Hexagonal TiMo2AlC2 from first principles

The starting structure is a calculated one from the Open Quantum Materials Database.

Method
The geometry is from r2SCAN (our DFT code, 500 eV cutoff) under symmetry constraints. Single-point runs followed with the hybrid HSE06 (our DFT code). Values from PBEsol (our DFT code) and the machine-learned potential PET-OMat-S follow a separate relaxation.

Computing times, on virtual CPUs of a shared AMD EPYC server
Method | k-points | One run
r2SCAN (our DFT code) | 11×11×2 | 57 s on 1 CPU
r2SCAN (VASP) | 11×11×2 | not given
PBEsol (our DFT code) | 11×11×2 | 29 s on 1 CPU
OFR2 (VASP) | 11×11×2 | not given
rSCAN (Quantum ESPRESSO) | 11×11×2 | not given
HSE06 (our DFT code) | 10×10×2 | 3.4 min on 4 CPUs
PET-OMat-S | n/a | under 1 s on 1 CPU
One run is the wall time to compute the 12-atom cell from scratch, at fixed geometry with those k-points, plus any analysis of its bands, orbitals and charges, which differs between methods.

The formation energy's elemental references include diamond-cubic C. HSE06 tends to make a metal's bands too wide and its moments too large, so a GGA is often nearer to measurement. The density of states is a broadened average over interpolated bands, and can be 20% or more from the value at the Fermi level itself. The k-mesh alone can make changes of about 3% in the density of states, so its trend here is hardly resolved. A review of the runs doubts the density of states, as the average over energy may be far from the value at the Fermi level itself, and can even change the other way.

Structure
The crystal is hexagonal, P63/mmc (No. 194), with a = 2.988 Å, c = 18.740 Å. Its sites are C 4f (2/3, 1/3, 0.0683); Al 2b (0, 0, 1/4); Ti 2a (0, 0, 0); Mo 4f (1/3, 2/3, 0.1336).

Properties
Property | r2SCAN | PBEsol | PET-OMat-S | HSE06
Formation energy (eV/atom) | −0.562 | −0.539 | −0.498 | n/a
Bulk modulus (GPa) | n/a | 235 | 211 | n/a
Density of states within 0.4 eV of E_F (states/eV per atom) | 0.43 | 0.44 | n/a | 0.36
Shear modulus (GPa) | n/a | 141 | 126 | n/a

Experiment
The measured lattice constant a is 2.99718 Å (Anasori et al., 2015), while r2SCAN gives 2.988 Å. The measured lattice constant c is 18.6614 Å (Anasori et al., 2015), while r2SCAN gives 18.740 Å.

Stability
At 0 K, PBEsol finds no imaginary vibration at the zone centre.